Crystal record: Ni6CdAlC2 (P4/mmm)

Ni6CdAlC2 was built from Ni6ZnAlC2 (P4/mmm; itself made from Mn3ZnC by substitution) by replacing Zn by Cd.

The geometry is from PBE (VASP, 520 eV cutoff) under symmetry constraints. Values from the machine-learned potential MACE-MPA-0 follow a separate relaxation.

Computing times, on virtual CPUs of a shared server
Method | k-points | One run
PBE (VASP) | 8×8×4 | 2.6 min on 1 CPU
revTPSS (VASP) | 8×8×4 | 3.7 min on 4 CPUs
MACE-MPA-0 | n/a | under 1 s on 1 CPU
One run is the wall time to compute the 10-atom cell from scratch, at fixed geometry with those k-points, plus any analysis of its bands, orbitals and charges, which differs between methods.

A machine-learned potential finds that this structure, once disturbed, distorts and gains at least 9 meV per atom. The density of states is a broadened average over interpolated bands, and can be 20% or more from the value at the Fermi level itself. The properties listed below are for a state with no moment on Ni. The formation energy's elemental references include diamond-cubic C. The k-mesh alone can make changes of about 3% in the density of states, so its trend here is hardly resolved.

Property | PBE | MACE-MPA-0
Formation energy (eV/atom) | −0.140 | −0.114
Volume per atom (Å³) | 11.11 | 11.06
Bulk modulus (GPa) | n/a | 179
Density of states at E_F (states/eV per atom) | 0.55 | n/a

It has no band gap in PBE, and the states at the Fermi level are mainly Ni d.

At 0 K, MACE-MPA-0 finds no imaginary vibration in a supercell of 40 atoms.

data_Ni6CdAlC2
_symmetry_space_group_name_H-M 'P4/mmm'
_symmetry_Int_Tables_number 123
_cell_length_a 3.812
_cell_length_b 3.812
_cell_length_c 7.647
_cell_angle_alpha 90
_cell_angle_beta 90
_cell_angle_gamma 90
loop_
_atom_site_label
_atom_site_fract_x
_atom_site_fract_y
_atom_site_fract_z
C1 0.5 0.5 0.2528
Al1 0 0 0
Ni1 0.5 0.5 0
Ni2 0 0.5 0.227
Ni3 0.5 0.5 0.5
Cd1 0 0 0.5